Relaxed structures: TaIr2Ga

Films of TaIr2Ga with (100) faces were cut to different thicknesses. Each has the bulk's composition, and bare surfaces. Indices refer to the conventional cell of the ordered crystal (I4/mmm). On the tetragonal axes of the simpler crystal in which Ga and Ta aren't told apart, (100) is of the type {110}. The in-plane lattice was held at the bulk's, and all atoms relaxed.

TaIr2Ga (I4/mmm), relaxed in PBEsol (VASP):
{"group": "I4/mmm", "cell": {"a": 4.001, "c": 7.414}, "sites": [["Ga", "2b", 0, 0, 0.5], ["Ir", "4d", 0, 0.5, 0.25], ["Ta", "2a", 0, 0, 0]]}

TaIr2Ga (I4/mmm), relaxed in r2SCAN-L (VASP):
{"group": "I4/mmm", "cell": {"a": 4.042, "c": 7.45}, "sites": [["Ga", "2b", 0, 0, 0.5], ["Ir", "4d", 0, 0.5, 0.25], ["Ta", "2a", 0, 0, 0]]}

TaIr2Ga (I4/mmm), relaxed in rMS-RPBEl (VASP):
{"group": "I4/mmm", "cell": {"a": 4.013, "c": 7.408}, "sites": [["Ga", "2b", 0, 0, 0.5], ["Ir", "4d", 0, 0.5, 0.25], ["Ta", "2a", 0, 0, 0]]}

The (100) surface of TaIr2Ga (I4/mmm), 4.0 Å film, relaxed in r2SCAN (VASP):
8
Lattice="7.4157 0 0 0 4.0275 0 0 0 15.0004" pbc="T T F"
Ga 0 2.014 6.219
Ir 2.021 0 6.559
Ir 5.394 0 6.559
Ta 3.708 2.014 6.752
Ta 0 0 8.249
Ir 1.687 2.014 8.441
Ir 5.729 2.014 8.441
Ga 3.708 0 8.781

The (100) surface of TaIr2Ga (I4/mmm), 4.0 Å film, relaxed in PBEsol (VASP):
8
Lattice="7.414 0 0 0 4.0007 0 0 0 15.0004" pbc="T T F"
Ga 0 2 6.225
Ir 1.993 0 6.569
Ir 5.421 0 6.569
Ta 3.707 2 6.738
Ta 0 0 8.262
Ir 1.714 2 8.431
Ir 5.7 2 8.431
Ga 3.707 0 8.775

The (100) surface of TaIr2Ga (I4/mmm), 4.0 Å film, relaxed in rMS-RPBEl (VASP):
8
Lattice="7.4081 0 0 0 4.0124 0 0 0 15.0004" pbc="T T F"
Ga 0 2.006 6.207
Ir 1.985 0 6.576
Ir 5.424 0 6.576
Ta 3.704 2.006 6.733
Ta 0 0 8.267
Ir 1.72 2.006 8.425
Ir 5.689 2.006 8.425
Ga 3.704 0 8.794

The (100) surface of TaIr2Ga (I4/mmm), 6.0 Å film, relaxed in r2SCAN (VASP):
12
Lattice="7.4157 0 0 0 4.0275 0 0 0 17.0007" pbc="T T F"
Ga 0 2.014 6.267
Ta 3.708 2.014 6.445
Ir 1.88 0 6.581
Ir 5.536 0 6.581
Ta 0 0 8.5
Ga 3.708 0 8.5
Ir 2.002 2.014 8.5
Ir 5.414 2.014 8.5
Ir 1.88 0 10.419
Ir 5.536 0 10.419
Ta 3.708 2.014 10.556
Ga 0 2.014 10.734

The (100) surface of TaIr2Ga (I4/mmm), 6.0 Å film, relaxed in PBEsol (VASP):
12
Lattice="7.414 0 0 0 4.0007 0 0 0 17.0007" pbc="T T F"
Ga 0 2 6.287
Ta 3.707 2 6.461
Ir 1.879 0 6.594
Ir 5.535 0 6.594
Ta 0 0 8.5
Ga 3.707 0 8.5
Ir 1.991 2 8.5
Ir 5.423 2 8.5
Ir 1.879 0 10.407
Ir 5.535 0 10.407
Ta 3.707 2 10.54
Ga 0 2 10.714

The (100) surface of TaIr2Ga (I4/mmm), 8.0 Å film, relaxed in r2SCAN (VASP):
16
Lattice="7.4157 0 0 0 4.0275 0 0 0 19.0011" pbc="T T F"
Ga 0 2.014 6.223
Ta 3.708 2.014 6.495
Ir 1.923 0 6.565
Ir 5.493 0 6.565
Ta 0 0 8.367
Ga 3.708 0 8.536
Ir 1.93 2.014 8.508
Ir 5.486 2.014 8.508
Ir 1.778 0 10.493
Ir 5.637 0 10.493
Ga 0 2.014 10.465
Ta 3.708 2.014 10.634
Ir 1.785 2.014 12.436
Ir 5.631 2.014 12.436
Ta 0 0 12.506
Ga 3.708 0 12.778

The (100) surface of TaIr2Ga (I4/mmm), 8.0 Å film, relaxed in PBEsol (VASP):
16
Lattice="7.414 0 0 0 4.0007 0 0 0 19.0011" pbc="T T F"
Ga 0 2 6.248
Ta 3.707 2 6.516
Ir 1.925 0 6.584
Ir 5.489 0 6.584
Ta 0 0 8.375
Ir 1.926 2 8.514
Ir 5.488 2 8.514
Ga 3.707 0 8.55
Ir 1.781 0 10.487
Ir 5.633 0 10.487
Ga 0 2 10.451
Ta 3.707 2 10.626
Ir 1.782 2 12.418
Ir 5.632 2 12.418
Ta 0 0 12.485
Ga 3.707 0 12.753

The (100) surface of TaIr2Ga (I4/mmm), 8.0 Å film, relaxed in rMS-RPBEl (VASP):
16
Lattice="7.4081 0 0 0 4.0124 0 0 0 19.0011" pbc="T T F"
Ga 0 2.006 6.241
Ta 3.704 2.006 6.493
Ir 1.908 0 6.581
Ir 5.5 0 6.581
Ta 0 0 8.392
Ga 3.704 0 8.507
Ir 1.924 2.006 8.509
Ir 5.485 2.006 8.509
Ir 1.78 0 10.492
Ir 5.628 0 10.492
Ga 0 2.006 10.494
Ta 3.704 2.006 10.61
Ir 1.796 2.006 12.42
Ir 5.612 2.006 12.42
Ta 0 0 12.508
Ga 3.704 0 12.76
